Relaxed structures: ScPb2TaO6

Biaxial strain was applied to ScPb2TaO6 in the (001) plane. Positive strain is tensile. Indices refer to the conventional cell of the ordered crystal (Amm2). The atoms and the rest of the lattice relaxed, so that the only stress is the imposed one.

ScPb2TaO6 (Amm2), -2% biaxial strain in the (001) plane, relaxed in PBE:
{"group": "Amm2", "cell": {"a": 8.007, "b": 5.73, "c": 6.047}, "sites": [["O", "4c", 0.2617, 0, 0.5597], ["O", "4d", 0, 0.236, 0.7948], ["O", "4e", 0.5, 0.2498, 0.289], ["Pb", "4c", 0.2245, 0, 0.9602], ["Sc", "2a", 0, 0, 0.5149], ["Ta", "2b", 0.5, 0, 0.4918]]}

ScPb2TaO6 (Amm2), -1% biaxial strain in the (001) plane, relaxed in PBE:
{"group": "Amm2", "cell": {"a": 8.089, "b": 5.789, "c": 5.997}, "sites": [["O", "4c", 0.2622, 0, 0.5583], ["O", "4d", 0, 0.2346, 0.7958], ["O", "4e", 0.5, 0.249, 0.2893], ["Pb", "4c", 0.2239, 0, 0.9602], ["Sc", "2a", 0, 0, 0.5143], ["Ta", "2b", 0.5, 0, 0.4926]]}

ScPb2TaO6 (Amm2), +1% biaxial strain in the (001) plane, relaxed in PBE:
{"group": "Amm2", "cell": {"a": 8.252, "b": 5.906, "c": 5.908}, "sites": [["O", "4c", 0.2635, 0, 0.5562], ["O", "4d", 0, 0.2319, 0.7982], ["O", "4e", 0.5, 0.2467, 0.2897], ["Pb", "4c", 0.2226, 0, 0.9597], ["Sc", "2a", 0, 0, 0.513], ["Ta", "2b", 0.5, 0, 0.4935]]}

ScPb2TaO6 (Amm2), +2% biaxial strain in the (001) plane, relaxed in PBE:
{"group": "Amm2", "cell": {"a": 8.334, "b": 5.964, "c": 5.868}, "sites": [["O", "4c", 0.2642, 0, 0.5556], ["O", "4d", 0, 0.2307, 0.7993], ["O", "4e", 0.5, 0.2453, 0.2897], ["Pb", "4c", 0.2219, 0, 0.9594], ["Sc", "2a", 0, 0, 0.5123], ["Ta", "2b", 0.5, 0, 0.4936]]}

ScPb2TaO6 (Amm2), +2% biaxial strain in the (001) plane, other dimensions held, relaxed in PBE:
{"group": "Amm2", "cell": {"a": 8.334, "b": 5.964, "c": 5.951}, "sites": [["O", "4c", 0.2646, 0, 0.5574], ["O", "4d", 0, 0.2312, 0.8001], ["O", "4e", 0.5, 0.2446, 0.2923], ["Pb", "4c", 0.2221, 0, 0.9548], ["Sc", "2a", 0, 0, 0.5121], ["Ta", "2b", 0.5, 0, 0.4927]]}
